Relaxed structures: HgMg2S2Te

A uniaxial stress strained HgMg2S2Te along [0001]. Positive strain is tensile. The atoms and the rest of the lattice relaxed, so that the only stress is the imposed one.

HgMg2S2Te (P3m1), relaxed in vdW-DF3-opt1 (Quantum ESPRESSO):
{"group": "P3m1", "cell": {"a": 4.222, "c": 20.679}, "sites": [["Hg", "1a", 0, 0, 0.5182], ["Hg", "1c", "2/3", "1/3", 0.3177], ["Mg", "1a", 0, 0, 0.012], ["Mg", "1b", "1/3", "2/3", 0.1606], ["Mg", "1b", "1/3", "2/3", 0.8215], ["Mg", "1c", "2/3", "1/3", 0.6705], ["S", "1a", 0, 0, 0.1301], ["S", "1a", 0, 0, 0.6408], ["S", "1b", "1/3", "2/3", 0.2791], ["S", "1c", "2/3", "1/3", 0.7891], ["Te", "1b", "1/3", "2/3", 0.9558], ["Te", "1c", "2/3", "1/3", 0.4545]]}

HgMg2S2Te (P3m1), relaxed in revTPSS (VASP):
{"group": "P3m1", "cell": {"a": 4.251, "c": 20.792}, "sites": [["Hg", "1a", 0, 0, 0.5175], ["Hg", "1c", "2/3", "1/3", 0.3183], ["Mg", "1a", 0, 0, 0.0123], ["Mg", "1b", "1/3", "2/3", 0.1605], ["Mg", "1b", "1/3", "2/3", 0.8213], ["Mg", "1c", "2/3", "1/3", 0.6704], ["S", "1a", 0, 0, 0.1301], ["S", "1a", 0, 0, 0.6406], ["S", "1b", "1/3", "2/3", 0.2791], ["S", "1c", "2/3", "1/3", 0.7889], ["Te", "1b", "1/3", "2/3", 0.956], ["Te", "1c", "2/3", "1/3", 0.455]]}

HgMg2S2Te (P3m1), relaxed in HSE06 (VASP):
{"group": "P3m1", "cell": {"a": 4.238, "c": 20.707}, "sites": [["Hg", "1a", 0, 0, 0.5171], ["Hg", "1c", "2/3", "1/3", 0.3198], ["Mg", "1a", 0, 0, 0.012], ["Mg", "1b", "1/3", "2/3", 0.1608], ["Mg", "1b", "1/3", "2/3", 0.8212], ["Mg", "1c", "2/3", "1/3", 0.6702], ["S", "1a", 0, 0, 0.1298], ["S", "1a", 0, 0, 0.6398], ["S", "1b", "1/3", "2/3", 0.2791], ["S", "1c", "2/3", "1/3", 0.7887], ["Te", "1b", "1/3", "2/3", 0.9559], ["Te", "1c", "2/3", "1/3", 0.4556]]}

HgMg2S2Te (P3m1), relaxed in LDA (SIESTA):
{"group": "P3m1", "cell": {"a": 4.209, "c": 20.435}, "sites": [["Hg", "1a", 0, 0, 0.5167], ["Hg", "1c", "2/3", "1/3", 0.3166], ["Mg", "1a", 0, 0, 0.0131], ["Mg", "1b", "1/3", "2/3", 0.1622], ["Mg", "1b", "1/3", "2/3", 0.8206], ["Mg", "1c", "2/3", "1/3", 0.6689], ["S", "1a", 0, 0, 0.1322], ["S", "1a", 0, 0, 0.6393], ["S", "1b", "1/3", "2/3", 0.2815], ["S", "1c", "2/3", "1/3", 0.7885], ["Te", "1b", "1/3", "2/3", 0.9563], ["Te", "1c", "2/3", "1/3", 0.4543]]}

HgMg2S2Te (P3m1), -0.5% uniaxial strain along [0001], relaxed in r2SCAN (VASP):
{"group": "P3m1", "cell": {"a": 4.242, "c": 20.652}, "sites": [["Hg", "1a", 0, 0, 0.5178], ["Hg", "1c", "2/3", "1/3", 0.3174], ["Mg", "1a", 0, 0, 0.0121], ["Mg", "1b", "1/3", "2/3", 0.1602], ["Mg", "1b", "1/3", "2/3", 0.8214], ["Mg", "1c", "2/3", "1/3", 0.6708], ["S", "1a", 0, 0, 0.1299], ["S", "1a", 0, 0, 0.6412], ["S", "1b", "1/3", "2/3", 0.2786], ["S", "1c", "2/3", "1/3", 0.7893], ["Te", "1b", "1/3", "2/3", 0.9562], ["Te", "1c", "2/3", "1/3", 0.455]]}

HgMg2S2Te (P3m1), -0.5% uniaxial strain along [0001], relaxed in PBEsol (VASP):
{"group": "P3m1", "cell": {"a": 4.23, "c": 20.494}, "sites": [["Hg", "1a", 0, 0, 0.5171], ["Hg", "1c", "2/3", "1/3", 0.3174], ["Mg", "1a", 0, 0, 0.0127], ["Mg", "1b", "1/3", "2/3", 0.1608], ["Mg", "1b", "1/3", "2/3", 0.8204], ["Mg", "1c", "2/3", "1/3", 0.6694], ["S", "1a", 0, 0, 0.1314], ["S", "1a", 0, 0, 0.6404], ["S", "1b", "1/3", "2/3", 0.2803], ["S", "1c", "2/3", "1/3", 0.7889], ["Te", "1b", "1/3", "2/3", 0.956], ["Te", "1c", "2/3", "1/3", 0.4551]]}

HgMg2S2Te (P3m1), -0.5% uniaxial strain along [0001], relaxed in vdW-DF3-opt1 (Quantum ESPRESSO):
{"group": "P3m1", "cell": {"a": 4.229, "c": 20.574}, "sites": [["Hg", "1a", 0, 0, 0.518], ["Hg", "1c", "2/3", "1/3", 0.3173], ["Mg", "1a", 0, 0, 0.012], ["Mg", "1b", "1/3", "2/3", 0.1602], ["Mg", "1b", "1/3", "2/3", 0.8212], ["Mg", "1c", "2/3", "1/3", 0.6703], ["S", "1a", 0, 0, 0.1304], ["S", "1a", 0, 0, 0.6413], ["S", "1b", "1/3", "2/3", 0.2793], ["S", "1c", "2/3", "1/3", 0.7894], ["Te", "1b", "1/3", "2/3", 0.956], ["Te", "1c", "2/3", "1/3", 0.4547]]}

HgMg2S2Te (P3m1), -0.5% uniaxial strain along [0001], relaxed in revTPSS (VASP):
{"group": "P3m1", "cell": {"a": 4.258, "c": 20.688}, "sites": [["Hg", "1a", 0, 0, 0.5173], ["Hg", "1c", "2/3", "1/3", 0.3178], ["Mg", "1a", 0, 0, 0.0123], ["Mg", "1b", "1/3", "2/3", 0.1602], ["Mg", "1b", "1/3", "2/3", 0.821], ["Mg", "1c", "2/3", "1/3", 0.6702], ["S", "1a", 0, 0, 0.1305], ["S", "1a", 0, 0, 0.641], ["S", "1b", "1/3", "2/3", 0.2792], ["S", "1c", "2/3", "1/3", 0.7892], ["Te", "1b", "1/3", "2/3", 0.9562], ["Te", "1c", "2/3", "1/3", 0.4551]]}

HgMg2S2Te (P3m1), -0.5% uniaxial strain along [0001], relaxed in HSE06 (VASP):
{"group": "P3m1", "cell": {"a": 4.244, "c": 20.604}, "sites": [["Hg", "1a", 0, 0, 0.5169], ["Hg", "1c", "2/3", "1/3", 0.3193], ["Mg", "1a", 0, 0, 0.012], ["Mg", "1b", "1/3", "2/3", 0.1605], ["Mg", "1b", "1/3", "2/3", 0.821], ["Mg", "1c", "2/3", "1/3", 0.6701], ["S", "1a", 0, 0, 0.1301], ["S", "1a", 0, 0, 0.6402], ["S", "1b", "1/3", "2/3", 0.2792], ["S", "1c", "2/3", "1/3", 0.789], ["Te", "1b", "1/3", "2/3", 0.9561], ["Te", "1c", "2/3", "1/3", 0.4557]]}

HgMg2S2Te (P3m1), -0.5% uniaxial strain along [0001], relaxed in LDA (SIESTA):
{"group": "P3m1", "cell": {"a": 4.215, "c": 20.334}, "sites": [["Hg", "1a", 0, 0, 0.5166], ["Hg", "1c", "2/3", "1/3", 0.3161], ["Mg", "1a", 0, 0, 0.013], ["Mg", "1b", "1/3", "2/3", 0.1618], ["Mg", "1b", "1/3", "2/3", 0.8204], ["Mg", "1c", "2/3", "1/3", 0.6687], ["S", "1a", 0, 0, 0.1325], ["S", "1a", 0, 0, 0.6398], ["S", "1b", "1/3", "2/3", 0.2815], ["S", "1c", "2/3", "1/3", 0.7888], ["Te", "1b", "1/3", "2/3", 0.9565], ["Te", "1c", "2/3", "1/3", 0.4544]]}

HgMg2S2Te (P3m1), +0.5% uniaxial strain along [0001], relaxed in r2SCAN (VASP):
{"group": "P3m1", "cell": {"a": 4.229, "c": 20.86}, "sites": [["Hg", "1a", 0, 0, 0.5182], ["Hg", "1c", "2/3", "1/3", 0.3183], ["Mg", "1a", 0, 0, 0.0121], ["Mg", "1b", "1/3", "2/3", 0.1606], ["Mg", "1b", "1/3", "2/3", 0.8219], ["Mg", "1c", "2/3", "1/3", 0.6713], ["S", "1a", 0, 0, 0.1292], ["S", "1a", 0, 0, 0.6406], ["S", "1b", "1/3", "2/3", 0.2783], ["S", "1c", "2/3", "1/3", 0.7889], ["Te", "1b", "1/3", "2/3", 0.9558], ["Te", "1c", "2/3", "1/3", 0.4548]]}

HgMg2S2Te (P3m1), +0.5% uniaxial strain along [0001], relaxed in PBEsol (VASP):
{"group": "P3m1", "cell": {"a": 4.217, "c": 20.7}, "sites": [["Hg", "1a", 0, 0, 0.5174], ["Hg", "1c", "2/3", "1/3", 0.3184], ["Mg", "1a", 0, 0, 0.0128], ["Mg", "1b", "1/3", "2/3", 0.1615], ["Mg", "1b", "1/3", "2/3", 0.8209], ["Mg", "1c", "2/3", "1/3", 0.6697], ["S", "1a", 0, 0, 0.1308], ["S", "1a", 0, 0, 0.6396], ["S", "1b", "1/3", "2/3", 0.2801], ["S", "1c", "2/3", "1/3", 0.7883], ["Te", "1b", "1/3", "2/3", 0.9556], ["Te", "1c", "2/3", "1/3", 0.4549]]}

HgMg2S2Te (P3m1), +0.5% uniaxial strain along [0001], relaxed in vdW-DF3-opt1 (Quantum ESPRESSO):
{"group": "P3m1", "cell": {"a": 4.216, "c": 20.781}, "sites": [["Hg", "1a", 0, 0, 0.5183], ["Hg", "1c", "2/3", "1/3", 0.3182], ["Mg", "1a", 0, 0, 0.0121], ["Mg", "1b", "1/3", "2/3", 0.1609], ["Mg", "1b", "1/3", "2/3", 0.8217], ["Mg", "1c", "2/3", "1/3", 0.6706], ["S", "1a", 0, 0, 0.1298], ["S", "1a", 0, 0, 0.6405], ["S", "1b", "1/3", "2/3", 0.279], ["S", "1c", "2/3", "1/3", 0.7888], ["Te", "1b", "1/3", "2/3", 0.9556], ["Te", "1c", "2/3", "1/3", 0.4544]]}

HgMg2S2Te (P3m1), +0.5% uniaxial strain along [0001], relaxed in revTPSS (VASP):
{"group": "P3m1", "cell": {"a": 4.245, "c": 20.896}, "sites": [["Hg", "1a", 0, 0, 0.5176], ["Hg", "1c", "2/3", "1/3", 0.3187], ["Mg", "1a", 0, 0, 0.0124], ["Mg", "1b", "1/3", "2/3", 0.1608], ["Mg", "1b", "1/3", "2/3", 0.8215], ["Mg", "1c", "2/3", "1/3", 0.6706], ["S", "1a", 0, 0, 0.1298], ["S", "1a", 0, 0, 0.6403], ["S", "1b", "1/3", "2/3", 0.2789], ["S", "1c", "2/3", "1/3", 0.7887], ["Te", "1b", "1/3", "2/3", 0.9558], ["Te", "1c", "2/3", "1/3", 0.4549]]}

HgMg2S2Te (P3m1), +0.5% uniaxial strain along [0001], relaxed in HSE06 (VASP):
{"group": "P3m1", "cell": {"a": 4.232, "c": 20.811}, "sites": [["Hg", "1a", 0, 0, 0.5172], ["Hg", "1c", "2/3", "1/3", 0.3202], ["Mg", "1a", 0, 0, 0.0121], ["Mg", "1b", "1/3", "2/3", 0.1611], ["Mg", "1b", "1/3", "2/3", 0.8214], ["Mg", "1c", "2/3", "1/3", 0.6704], ["S", "1a", 0, 0, 0.1295], ["S", "1a", 0, 0, 0.6394], ["S", "1b", "1/3", "2/3", 0.279], ["S", "1c", "2/3", "1/3", 0.7884], ["Te", "1b", "1/3", "2/3", 0.9557], ["Te", "1c", "2/3", "1/3", 0.4555]]}

HgMg2S2Te (P3m1), +0.5% uniaxial strain along [0001], relaxed in LDA (SIESTA):
{"group": "P3m1", "cell": {"a": 4.202, "c": 20.539}, "sites": [["Hg", "1a", 0, 0, 0.5168], ["Hg", "1c", "2/3", "1/3", 0.3171], ["Mg", "1a", 0, 0, 0.0132], ["Mg", "1b", "1/3", "2/3", 0.1626], ["Mg", "1b", "1/3", "2/3", 0.8209], ["Mg", "1c", "2/3", "1/3", 0.669], ["S", "1a", 0, 0, 0.1318], ["S", "1a", 0, 0, 0.6388], ["S", "1b", "1/3", "2/3", 0.2814], ["S", "1c", "2/3", "1/3", 0.7882], ["Te", "1b", "1/3", "2/3", 0.9561], ["Te", "1c", "2/3", "1/3", 0.4541]]}

HgMg2S2Te (P3m1), +1% uniaxial strain along [0001], relaxed in r2SCAN (VASP):
{"group": "P3m1", "cell": {"a": 4.223, "c": 20.964}, "sites": [["Hg", "1a", 0, 0, 0.5184], ["Hg", "1c", "2/3", "1/3", 0.3187], ["Mg", "1a", 0, 0, 0.0122], ["Mg", "1b", "1/3", "2/3", 0.1609], ["Mg", "1b", "1/3", "2/3", 0.8221], ["Mg", "1c", "2/3", "1/3", 0.6714], ["S", "1a", 0, 0, 0.1289], ["S", "1a", 0, 0, 0.6402], ["S", "1b", "1/3", "2/3", 0.2782], ["S", "1c", "2/3", "1/3", 0.7887], ["Te", "1b", "1/3", "2/3", 0.9556], ["Te", "1c", "2/3", "1/3", 0.4547]]}

HgMg2S2Te (P3m1), +1% uniaxial strain along [0001], relaxed in PBEsol (VASP):
{"group": "P3m1", "cell": {"a": 4.211, "c": 20.803}, "sites": [["Hg", "1a", 0, 0, 0.5175], ["Hg", "1c", "2/3", "1/3", 0.3188], ["Mg", "1a", 0, 0, 0.0129], ["Mg", "1b", "1/3", "2/3", 0.1618], ["Mg", "1b", "1/3", "2/3", 0.8212], ["Mg", "1c", "2/3", "1/3", 0.6699], ["S", "1a", 0, 0, 0.1305], ["S", "1a", 0, 0, 0.6392], ["S", "1b", "1/3", "2/3", 0.28], ["S", "1c", "2/3", "1/3", 0.7881], ["Te", "1b", "1/3", "2/3", 0.9554], ["Te", "1c", "2/3", "1/3", 0.4548]]}

HgMg2S2Te (P3m1), +1% uniaxial strain along [0001], relaxed in vdW-DF3-opt1 (Quantum ESPRESSO):
{"group": "P3m1", "cell": {"a": 4.21, "c": 20.884}, "sites": [["Hg", "1a", 0, 0, 0.5185], ["Hg", "1c", "2/3", "1/3", 0.3186], ["Mg", "1a", 0, 0, 0.0121], ["Mg", "1b", "1/3", "2/3", 0.1612], ["Mg", "1b", "1/3", "2/3", 0.822], ["Mg", "1c", "2/3", "1/3", 0.6709], ["S", "1a", 0, 0, 0.1294], ["S", "1a", 0, 0, 0.6401], ["S", "1b", "1/3", "2/3", 0.2789], ["S", "1c", "2/3", "1/3", 0.7886], ["Te", "1b", "1/3", "2/3", 0.9554], ["Te", "1c", "2/3", "1/3", 0.4543]]}

HgMg2S2Te (P3m1), +1% uniaxial strain along [0001], relaxed in revTPSS (VASP):
{"group": "P3m1", "cell": {"a": 4.239, "c": 21.0}, "sites": [["Hg", "1a", 0, 0, 0.5179], ["Hg", "1c", "2/3", "1/3", 0.3192], ["Mg", "1a", 0, 0, 0.0124], ["Mg", "1b", "1/3", "2/3", 0.161], ["Mg", "1b", "1/3", "2/3", 0.8218], ["Mg", "1c", "2/3", "1/3", 0.6708], ["S", "1a", 0, 0, 0.1294], ["S", "1a", 0, 0, 0.64], ["S", "1b", "1/3", "2/3", 0.2788], ["S", "1c", "2/3", "1/3", 0.7885], ["Te", "1b", "1/3", "2/3", 0.9555], ["Te", "1c", "2/3", "1/3", 0.4548]]}

HgMg2S2Te (P3m1), +1% uniaxial strain along [0001], relaxed in HSE06 (VASP):
{"group": "P3m1", "cell": {"a": 4.226, "c": 20.914}, "sites": [["Hg", "1a", 0, 0, 0.5173], ["Hg", "1c", "2/3", "1/3", 0.3206], ["Mg", "1a", 0, 0, 0.0122], ["Mg", "1b", "1/3", "2/3", 0.1614], ["Mg", "1b", "1/3", "2/3", 0.8217], ["Mg", "1c", "2/3", "1/3", 0.6705], ["S", "1a", 0, 0, 0.1293], ["S", "1a", 0, 0, 0.6391], ["S", "1b", "1/3", "2/3", 0.2789], ["S", "1c", "2/3", "1/3", 0.7882], ["Te", "1b", "1/3", "2/3", 0.9555], ["Te", "1c", "2/3", "1/3", 0.4554]]}

HgMg2S2Te (P3m1), +1% uniaxial strain along [0001], relaxed in LDA (SIESTA):
{"group": "P3m1", "cell": {"a": 4.196, "c": 20.641}, "sites": [["Hg", "1a", 0, 0, 0.517], ["Hg", "1c", "2/3", "1/3", 0.3176], ["Mg", "1a", 0, 0, 0.0132], ["Mg", "1b", "1/3", "2/3", 0.1629], ["Mg", "1b", "1/3", "2/3", 0.8212], ["Mg", "1c", "2/3", "1/3", 0.6692], ["S", "1a", 0, 0, 0.1315], ["S", "1a", 0, 0, 0.6384], ["S", "1b", "1/3", "2/3", 0.2813], ["S", "1c", "2/3", "1/3", 0.7879], ["Te", "1b", "1/3", "2/3", 0.9558], ["Te", "1c", "2/3", "1/3", 0.454]]}

HgMg2S2Te (P3m1), +1% uniaxial strain along [0001], other dimensions held, relaxed in r2SCAN (VASP):
{"group": "P3m1", "cell": {"a": 4.236, "c": 20.964}, "sites": [["Hg", "1a", 0, 0, 0.5181], ["Hg", "1c", "2/3", "1/3", 0.3186], ["Mg", "1a", 0, 0, 0.0121], ["Mg", "1b", "1/3", "2/3", 0.1609], ["Mg", "1b", "1/3", "2/3", 0.8221], ["Mg", "1c", "2/3", "1/3", 0.6713], ["S", "1a", 0, 0, 0.129], ["S", "1a", 0, 0, 0.6402], ["S", "1b", "1/3", "2/3", 0.2783], ["S", "1c", "2/3", "1/3", 0.7887], ["Te", "1b", "1/3", "2/3", 0.9557], ["Te", "1c", "2/3", "1/3", 0.4548]]}

HgMg2S2Te (P3m1), +1% uniaxial strain along [0001], other dimensions held, relaxed in PBEsol (VASP):
{"group": "P3m1", "cell": {"a": 4.224, "c": 20.803}, "sites": [["Hg", "1a", 0, 0, 0.5173], ["Hg", "1c", "2/3", "1/3", 0.3187], ["Mg", "1a", 0, 0, 0.0129], ["Mg", "1b", "1/3", "2/3", 0.1617], ["Mg", "1b", "1/3", "2/3", 0.8211], ["Mg", "1c", "2/3", "1/3", 0.6698], ["S", "1a", 0, 0, 0.1306], ["S", "1a", 0, 0, 0.6392], ["S", "1b", "1/3", "2/3", 0.2802], ["S", "1c", "2/3", "1/3", 0.7881], ["Te", "1b", "1/3", "2/3", 0.9556], ["Te", "1c", "2/3", "1/3", 0.4549]]}

HgMg2S2Te (P3m1), +1% uniaxial strain along [0001], other dimensions held, relaxed in vdW-DF3-opt1 (Quantum ESPRESSO):
{"group": "P3m1", "cell": {"a": 4.222, "c": 20.884}, "sites": [["Hg", "1a", 0, 0, 0.5183], ["Hg", "1c", "2/3", "1/3", 0.3185], ["Mg", "1a", 0, 0, 0.0121], ["Mg", "1b", "1/3", "2/3", 0.1612], ["Mg", "1b", "1/3", "2/3", 0.8219], ["Mg", "1c", "2/3", "1/3", 0.6707], ["S", "1a", 0, 0, 0.1296], ["S", "1a", 0, 0, 0.6401], ["S", "1b", "1/3", "2/3", 0.279], ["S", "1c", "2/3", "1/3", 0.7887], ["Te", "1b", "1/3", "2/3", 0.9555], ["Te", "1c", "2/3", "1/3", 0.4544]]}

HgMg2S2Te (P3m1), +1% uniaxial strain along [0001], other dimensions held, relaxed in revTPSS (VASP):
{"group": "P3m1", "cell": {"a": 4.252, "c": 21.0}, "sites": [["Hg", "1a", 0, 0, 0.5176], ["Hg", "1c", "2/3", "1/3", 0.319], ["Mg", "1a", 0, 0, 0.0124], ["Mg", "1b", "1/3", "2/3", 0.161], ["Mg", "1b", "1/3", "2/3", 0.8217], ["Mg", "1c", "2/3", "1/3", 0.6707], ["S", "1a", 0, 0, 0.1295], ["S", "1a", 0, 0, 0.64], ["S", "1b", "1/3", "2/3", 0.2789], ["S", "1c", "2/3", "1/3", 0.7885], ["Te", "1b", "1/3", "2/3", 0.9557], ["Te", "1c", "2/3", "1/3", 0.4549]]}

HgMg2S2Te (P3m1), +1% uniaxial strain along [0001], other dimensions held, relaxed in HSE06 (VASP):
{"group": "P3m1", "cell": {"a": 4.238, "c": 20.914}, "sites": [["Hg", "1a", 0, 0, 0.5171], ["Hg", "1c", "2/3", "1/3", 0.3205], ["Mg", "1a", 0, 0, 0.0122], ["Mg", "1b", "1/3", "2/3", 0.1614], ["Mg", "1b", "1/3", "2/3", 0.8216], ["Mg", "1c", "2/3", "1/3", 0.6704], ["S", "1a", 0, 0, 0.1293], ["S", "1a", 0, 0, 0.639], ["S", "1b", "1/3", "2/3", 0.279], ["S", "1c", "2/3", "1/3", 0.7882], ["Te", "1b", "1/3", "2/3", 0.9557], ["Te", "1c", "2/3", "1/3", 0.4555]]}

HgMg2S2Te (P3m1), +1% uniaxial strain along [0001], other dimensions held, relaxed in LDA (SIESTA):
{"group": "P3m1", "cell": {"a": 4.209, "c": 20.641}, "sites": [["Hg", "1a", 0, 0, 0.5166], ["Hg", "1c", "2/3", "1/3", 0.3175], ["Mg", "1a", 0, 0, 0.0132], ["Mg", "1b", "1/3", "2/3", 0.163], ["Mg", "1b", "1/3", "2/3", 0.8211], ["Mg", "1c", "2/3", "1/3", 0.669], ["S", "1a", 0, 0, 0.1317], ["S", "1a", 0, 0, 0.6383], ["S", "1b", "1/3", "2/3", 0.2815], ["S", "1c", "2/3", "1/3", 0.7879], ["Te", "1b", "1/3", "2/3", 0.956], ["Te", "1c", "2/3", "1/3", 0.4542]]}
